Mg3La2LuN3O3 (C2/m)

This crystal was modelled from MgScNO (P4/mmm) by replacing 33.3% of the Sc by Lu in an ordered pattern, then replacing Sc by La.

Method
We optimised the atoms and lattice with plane-wave r2SCAN in our DFT code, keeping the symmetry. For comparison we relaxed it with the hybrid HSE06 (our DFT code) and PBEsol (our DFT code).

Computing times, on virtual CPUs of a shared AMD EPYC server
Method | k-points | One run
r2SCAN (our DFT code) | 8×8×6 | 3.1 min on 1 CPU
PBEsol (our DFT code) | 8×8×6 | 1.8 min on 1 CPU
r2SCAN+D3(BJ) (our DFT code) | 8×8×6 | 2.9 min on 2 CPUs
HLE17 (VASP) | 8×8×6 | not given
HSE06 (our DFT code) | 8×8×6 | 82 s on 12 CPUs
HISS (our DFT code) | 8×8×6 | 89 s on 12 CPUs
One run is the wall time to compute the 12-atom cell from scratch, at fixed geometry with those k-points, plus any analysis of its bands, orbitals and charges, which differs between methods.

A machine-learned potential finds that this structure, once disturbed, distorts and gains at least 77 meV per atom.

Properties
Band gap (eV): r2SCAN gives 1.36, HSE06 gives 1.85, PBEsol gives 0.83
Formation energy (eV/atom): r2SCAN gives −2.119, HSE06 gives −1.960, PBEsol gives −1.964
Volume per atom (Å³): r2SCAN gives 14.32, HSE06 gives 14.30, PBEsol gives 14.05
Harmonic-mean electron mass (m_e): r2SCAN gives 0.348, HSE06 gives 0.329, PBEsol gives 0.301

In r2SCAN the gap is indirect; the valence edge is mainly N p. HLE17 in the program VASP disagrees on the harmonic-mean electron mass, giving 0.801 m_e. The hybrid HISS in our DFT code disagrees on the band gap, giving 2.48 eV.

Stability
At 0 K, r2SCAN finds a vibration that is very soft or unstable.

Structure
Monoclinic, C2/m (No. 12), with a = 10.806 Å, b = 4.769 Å, c = 6.765 Å, β = 99.6°
N 4i (0.3145, 0, 0.244), 2c (0, 0, 1/2)
O 4i (0.6102, 0, 0.253), 2a (0, 0, 0)
Mg 4i (0.1230, 0, 0.279), 2b (0, 1/2, 0)
Lu 2d (0, 1/2, 1/2)
La 4i (0.1800, 0, 0.805)

La has 3 N at 2.41 to 2.59 and 2 O at 2.36 to 2.53 Å; Lu has 4 N at 2.38 to 2.42 and 2 O at 2.21 Å.